Relaxed structures: Lu2Ti2O7

In Lu2Ti2O7, a fraction x of the Ti atoms was replaced by Zr. Every composition used one cell of 22 atoms with 4 of these sites, and the atoms and the lattice relaxed.

Lu2Ti2O7 (Fd-3m), relaxed in r2SCAN (VASP):
{"group": "Fd-3m", "origin": 2, "cell": {"a": 10.026}, "sites": [["Lu", "16c", 0, 0, 0], ["O", "8a", 0.125, 0.125, 0.125], ["O", "48f", 0.082, 0.375, 0.875], ["Ti", "16d", 0, 0, 0.5]]}

Lu2Ti2O7 (Fd-3m), relaxed in revTPSS (VASP):
{"group": "Fd-3m", "origin": 2, "cell": {"a": 9.932}, "sites": [["Lu", "16c", 0, 0, 0], ["O", "8a", 0.125, 0.125, 0.125], ["O", "48f", 0.0845, 0.375, 0.875], ["Ti", "16d", 0, 0, 0.5]]}

Lu4ZrTi3O14 (R-3m), unstable to distortion according to a learned potential, relaxed in PBEsol (GPAW):
{"group": "R-3m", "cell": {"a": 7.119, "c": 17.474}, "sites": [["Lu", "3a", 0, 0, 0], ["Lu", "9d", 0, 0.5, 0.5], ["O", "6c", 0, 0, 0.1232], ["O", "18h", 0.0365, 0.5183, 0.1118], ["O", "18h", 0.0586, 0.5293, 0.3557], ["Ti", "9e", 0, 0.5, 0], ["Zr", "3b", 0, 0, 0.5]]}

Lu2ZrTiO7 (Imma), unstable to distortion according to a learned potential, relaxed in PBEsol (GPAW):
{"group": "Imma", "cell": {"a": 7.189, "b": 7.19, "c": 10.166}, "sites": [["Lu", "4b", 0, 0, 0.5], ["Lu", "4c", 0.25, 0.25, 0.25], ["O", "4e", 0, 0.25, 0.0684], ["O", "4e", 0, 0.25, 0.3717], ["O", "4e", 0, 0.25, 0.6492], ["O", "16j", 0.2061, 0.0284, 0.8751], ["Ti", "4a", 0, 0, 0], ["Zr", "4d", 0.25, 0.25, 0.75]]}

Lu2ZrTiO7 (Imma), unstable to distortion according to a learned potential, relaxed in revTPSS (VASP):
{"group": "Imma", "cell": {"a": 7.131, "b": 7.186, "c": 10.114}, "sites": [["Lu", "4b", 0, 0, 0.5], ["Lu", "4d", 0.25, 0.25, 0.75], ["O", "4e", 0, 0.25, 0.3531], ["O", "4e", 0, 0.25, 0.6278], ["O", "4e", 0, 0.25, 0.9293], ["O", "16j", 0.2081, 0.0268, 0.1249], ["Ti", "4a", 0, 0, 0], ["Zr", "4c", 0.25, 0.25, 0.25]]}

Lu4Zr3TiO14 (R-3m), unstable to distortion according to a learned potential, relaxed in PBEsol (GPAW):
{"group": "R-3m", "cell": {"a": 7.246, "c": 17.789}, "sites": [["Lu", "3a", 0, 0, 0], ["Lu", "9d", 0, 0.5, 0.5], ["O", "6c", 0, 0, 0.1266], ["O", "18h", 0.0409, 0.5204, 0.3676], ["O", "18h", 0.0606, 0.5303, 0.1136], ["Ti", "3b", 0, 0, 0.5], ["Zr", "9e", 0, 0.5, 0]]}

Lu2Zr2O7 (Fd-3m), relaxed in r2SCAN (VASP):
{"group": "Fd-3m", "origin": 2, "cell": {"a": 10.412}, "sites": [["Lu", "16c", 0, 0, 0], ["O", "8a", 0.125, 0.125, 0.125], ["O", "48f", 0.0926, 0.375, 0.875], ["Zr", "16d", 0, 0, 0.5]]}
